Relaxed structures: ZrWAl6

Biaxial strain was applied to ZrWAl6 in the (001) plane. Positive strain is tensile. Indices refer to the conventional cell of the ordered crystal (C2/m). On the tetragonal axes of the simpler crystal in which Zr and W aren't told apart, (001) is of the type {101}. The atoms and the rest of the lattice relaxed, so that the only stress is the imposed one.

ZrWAl6 (C2/m), -1% biaxial strain in the (001) plane, relaxed in PBEsol (VASP):
{"group": "C2/m", "cell": {"a": 9.303, "b": 3.806, "c": 7.735, "beta": 113.65}, "sites": [["Al", "4i", 0.004, 0.5, 0.7444], ["Al", "4i", 0.2488, 0, 0.8695], ["Al", "4i", 0.2497, 0, 0.378], ["W", "2c", 0, 0, 0.5], ["Zr", "2a", 0, 0, 0]]}

ZrWAl6 (C2/m), +1% biaxial strain in the (001) plane, relaxed in PBEsol (VASP):
{"group": "C2/m", "cell": {"a": 9.49, "b": 3.883, "c": 7.666, "beta": 114.19}, "sites": [["Al", "4i", 0.0047, 0.5, 0.7436], ["Al", "4i", 0.2488, 0, 0.8691], ["Al", "4i", 0.2491, 0, 0.3776], ["W", "2c", 0, 0, 0.5], ["Zr", "2a", 0, 0, 0]]}

ZrWAl6 (C2/m), +2% biaxial strain in the (001) plane, relaxed in PBEsol (VASP):
{"group": "C2/m", "cell": {"a": 9.584, "b": 3.921, "c": 7.629, "beta": 114.41}, "sites": [["Al", "4i", 0.005, 0.5, 0.7428], ["Al", "4i", 0.2488, 0, 0.8689], ["Al", "4i", 0.2489, 0, 0.3775], ["W", "2c", 0, 0, 0.5], ["Zr", "2a", 0, 0, 0]]}

ZrWAl6 (C2/m), +2% biaxial strain in the (001) plane, other dimensions held, relaxed in PBEsol (VASP):
{"group": "C2/m", "cell": {"a": 9.584, "b": 3.921, "c": 7.726, "beta": 114.36}, "sites": [["Al", "4i", 0.0048, 0.5, 0.7427], ["Al", "4i", 0.2486, 0, 0.8687], ["Al", "4i", 0.2492, 0, 0.3776], ["W", "2c", 0, 0, 0.5], ["Zr", "2a", 0, 0, 0]]}
